Relaxed structures: Ge

One point defect at a time was put into pure Ge: Ge vacancy; O interstitial; H interstitial. The perfect cell has 36 atoms. Its lattice was held, and the atoms relaxed.

A neutral O interstitial in Ge (P-3m1), 36-atom cell, relaxed in PBEsol (GPAW):
{"group": "C2", "cell": {"a": 14.924, "b": 12.022, "c": 9.582, "beta": 105.87}, "sites": [["Ge", "4c", 0.0327, 0.9962, 0.1314], ["Ge", "4c", 0.0337, 0.3309, 0.1321], ["Ge", "4c", 0.035, 0.6665, 0.1316], ["Ge", "4c", 0.0759, 0.1579, 0.5908], ["Ge", "4c", 0.0761, 0.4965, 0.5886], ["Ge", "4c", 0.0853, 0.6644, 0.7376], ["Ge", "4c", 0.0897, 0.3279, 0.7394], ["Ge", "4c", 0.1014, 0.8396, 0.6206], ["Ge", "4c", 0.1019, 0.0049, 0.7669], ["Ge", "4c", 0.1305, 0.4986, 0.1978], ["Ge", "4c", 0.1307, 0.1637, 0.2002], ["Ge", "4c", 0.1322, 0.8321, 0.2084], ["Ge", "4c", 0.1977, 0.1599, 0.4636], ["Ge", "4c", 0.1988, 0.4989, 0.4624], ["Ge", "4c", 0.2097, 0.8287, 0.4708], ["Ge", "4c", 0.2388, 0.6734, 0.9137], ["Ge", "4c", 0.2431, 0.3334, 0.9182], ["Ge", "4c", 0.2476, 0.5059, 0.0584], ["O", "2b", 0, 0.9036, 0.5]]}
